Tetragonal CaAg4Zn2 from first principles

The starting structure is a calculated one from the Alexandria database (agm005943079).

Method
We optimised the atoms and lattice with plane-wave r2SCAN, keeping the symmetry. For comparison we relaxed it with the hybrid HSE06 and PBEsol.

Computing times, on virtual CPUs of a shared AMD EPYC server
Method | k-points | One run
r2SCAN | 9×9×9 | 65 s on 1 CPU
PBEsol | 9×9×9 | 30 s on 1 CPU
r2SCAN+SOC | 9×9×9 | 81 s on 2 CPUs
HISS | 7×7×7 | 52 s on 8 CPUs
HSE06 | 7×7×7 | 58 s on 8 CPUs
One run is the wall time to compute the 7-atom cell from scratch, at fixed geometry with those k-points, plus any analysis of its bands, orbitals and charges, which differs between methods.

The resistivity is only the part that phonons cause in a perfect, ordered crystal, by the Boltzmann equation with harmonic phonons and no thermal expansion. In tests, half of 74 compounds measured 1.1 to 2 times r2SCAN's value, or 1.2 to 2.1 times PBEsol's, in part from their defects. A quarter measured more, carbides often several times as much, and a few about a third less than was computed. The mean over directions is the inverse of the mean conductivity, and is near a polycrystal's value. HSE06 tends to make a metal's bands too wide and its moments too large, so a GGA is often nearer to measurement.

Structure
The crystal is tetragonal (I4/mmm). Its primitive cell in POSCAR format:
CaAg4Zn2
1.0
-2.639 3.4867 3.4867
2.639 -3.4867 3.4867
2.639 3.4867 -3.4867
Ca Zn Ag
1 2 4
Direct
0 0 0
0.5 0.25 0.75
0.5 0.75 0.25
0.6052 0.3026 0.3026
0.3948 0.6974 0.6974
0 0.3026 0.6974
0 0.6974 0.3026

Stability
At 0 K, r2SCAN finds no imaginary vibration in a supercell of 56 atoms.

Properties
Property | Method and value
Formation energy (eV/atom) | r2SCAN gives −0.168, HSE06 gives −0.172, PBEsol gives −0.184
Volume per atom (Å³) | r2SCAN gives 18.33, HSE06 gives 18.99, PBEsol gives 17.83
Resistivity from phonons at 300 K (mean over directions), in μΩ cm | r2SCAN gives 12.0, PBEsol gives 11.0
Bulk modulus (GPa) | PBEsol gives 86

It has no band gap in r2SCAN. It has none in HISS or HSE06 either. The machine-learned potential MACE-MPA-0 disagrees on the bulk modulus, giving 61 GPa.